Relaxed structures: SrCaO2

The crystal structure of SrCaO2 was changed from R-3m to P4/mmm or I41/amd. The composition was held, and the atoms and the lattice relaxed within each structure's symmetry.

SrCaO2 (R-3m), relaxed in r2SCAN (VASP):
{"group": "R-3m", "cell": {"a": 3.526, "c": 17.327}, "sites": [["Ca", "3b", 0, 0, 0.5], ["O", "6c", 0, 0, 0.2452], ["Sr", "3a", 0, 0, 0]]}

SrCaO2 (R-3m), relaxed in PBEsol (Quantum ESPRESSO):
{"group": "R-3m", "cell": {"a": 3.495, "c": 17.176}, "sites": [["Ca", "3b", 0, 0, 0.5], ["O", "6c", 0, 0, 0.2452], ["Sr", "3a", 0, 0, 0]]}

SrCaO2 (R-3m), relaxed in revTPSS (VASP):
{"group": "R-3m", "cell": {"a": 3.532, "c": 17.359}, "sites": [["Ca", "3b", 0, 0, 0.5], ["O", "6c", 0, 0, 0.2451], ["Sr", "3a", 0, 0, 0]]}

SrCaO2 (R-3m), relaxed in vdW-DF-C09 (SIESTA):
{"group": "R-3m", "cell": {"a": 3.498, "c": 17.175}, "sites": [["Ca", "3b", 0, 0, 0.5], ["O", "6c", 0, 0, 0.2451], ["Sr", "3a", 0, 0, 0]]}

SrCaO2 (P4/mmm), relaxed in r2SCAN (VASP):
{"group": "P4/mmm", "cell": {"a": 3.542, "c": 5.005}, "sites": [["Ca", "1d", 0.5, 0.5, 0.5], ["O", "1b", 0, 0, 0.5], ["O", "1c", 0.5, 0.5, 0], ["Sr", "1a", 0, 0, 0]]}

SrCaO2 (I41/amd), relaxed in PBEsol (Quantum ESPRESSO):
{"group": "I4_1/amd", "origin": 2, "cell": {"a": 4.969, "c": 9.863}, "sites": [["Ca", "4a", 0, 0.25, 0.875], ["O", "8e", 0, 0.25, 0.1152], ["Sr", "4b", 0, 0.25, 0.375]]}

SrCaO2 (I41/amd), relaxed in revTPSS (VASP):
{"group": "I4_1/amd", "origin": 2, "cell": {"a": 5.019, "c": 9.977}, "sites": [["Ca", "4a", 0, 0.25, 0.875], ["O", "8e", 0, 0.25, 0.1152], ["Sr", "4b", 0, 0.25, 0.375]]}
